Relaxed structures: ScRh2Pt

In ScRh2Pt, one Sc atom in 8 was replaced by Ti, Zr or Hf. All runs used one cell of 32 atoms, in which the atoms and the lattice relaxed.

Ti substituting for Sc in ScRh2Pt (P4/mmm), 1 in 8, relaxed in r2SCAN:
{"group": "I4/mmm", "cell": {"a": 7.87, "c": 15.48}, "sites": [["Pt", "8f", 0.25, 0.25, 0.25], ["Pt", "8h", 0.2469, 0.2469, 0], ["Rh", "16n", 0, 0.2454, 0.1233], ["Rh", "16n", 0, 0.251, 0.3756], ["Sc", "2b", 0, 0, 0.5], ["Sc", "4c", 0, 0.5, 0], ["Sc", "4d", 0, 0.5, 0.25], ["Sc", "4e", 0, 0, 0.2514], ["Ti", "2a", 0, 0, 0]]}

Ti substituting for Sc in ScRh2Pt (P4/mmm), 1 in 8, relaxed in PBEsol:
{"group": "I4/mmm", "cell": {"a": 7.817, "c": 15.387}, "sites": [["Pt", "8f", 0.25, 0.25, 0.25], ["Pt", "8h", 0.2469, 0.2469, 0], ["Rh", "16n", 0, 0.2457, 0.1235], ["Rh", "16n", 0, 0.251, 0.3756], ["Sc", "2b", 0, 0, 0.5], ["Sc", "4c", 0, 0.5, 0], ["Sc", "4d", 0, 0.5, 0.25], ["Sc", "4e", 0, 0, 0.2513], ["Ti", "2a", 0, 0, 0]]}

Zr substituting for Sc in ScRh2Pt (P4/mmm), 1 in 8, relaxed in r2SCAN:
{"group": "I4/mmm", "cell": {"a": 7.899, "c": 15.525}, "sites": [["Pt", "8f", 0.25, 0.25, 0.25], ["Pt", "8h", 0.249, 0.249, 0.5], ["Rh", "16n", 0, 0.25, 0.3749], ["Rh", "16n", 0, 0.2504, 0.1252], ["Sc", "2b", 0, 0, 0.5], ["Sc", "4c", 0, 0.5, 0], ["Sc", "4d", 0, 0.5, 0.25], ["Sc", "4e", 0, 0, 0.2501], ["Zr", "2a", 0, 0, 0]]}

Zr substituting for Sc in ScRh2Pt (P4/mmm), 1 in 8, relaxed in PBEsol:
{"group": "I4/mmm", "cell": {"a": 7.846, "c": 15.427}, "sites": [["Pt", "8f", 0.25, 0.25, 0.25], ["Pt", "8h", 0.249, 0.249, 0.5], ["Rh", "16n", 0, 0.25, 0.3749], ["Rh", "16n", 0, 0.2505, 0.1252], ["Sc", "2b", 0, 0, 0.5], ["Sc", "4c", 0, 0.5, 0], ["Sc", "4d", 0, 0.5, 0.25], ["Sc", "4e", 0, 0, 0.25], ["Zr", "2a", 0, 0, 0]]}

Hf substituting for Sc in ScRh2Pt (P4/mmm), 1 in 8, relaxed in r2SCAN:
{"group": "I4/mmm", "cell": {"a": 7.895, "c": 15.52}, "sites": [["Hf", "2a", 0, 0, 0], ["Pt", "8f", 0.25, 0.25, 0.25], ["Pt", "8h", 0.2499, 0.2499, 0.5], ["Rh", "16n", 0, 0.2497, 0.1248], ["Rh", "16n", 0, 0.25, 0.375], ["Sc", "2b", 0, 0, 0.5], ["Sc", "4c", 0, 0.5, 0], ["Sc", "4d", 0, 0.5, 0.25], ["Sc", "4e", 0, 0, 0.25]]}

Hf substituting for Sc in ScRh2Pt (P4/mmm), 1 in 8, relaxed in PBEsol:
{"group": "I4/mmm", "cell": {"a": 7.843, "c": 15.424}, "sites": [["Hf", "2a", 0, 0, 0], ["Pt", "8f", 0.25, 0.25, 0.25], ["Pt", "8h", 0.2497, 0.2497, 0.5], ["Rh", "16n", 0, 0.2499, 0.3749], ["Rh", "16n", 0, 0.2499, 0.1249], ["Sc", "2b", 0, 0, 0.5], ["Sc", "4c", 0, 0.5, 0], ["Sc", "4d", 0, 0.5, 0.25], ["Sc", "4e", 0, 0, 0.2499]]}
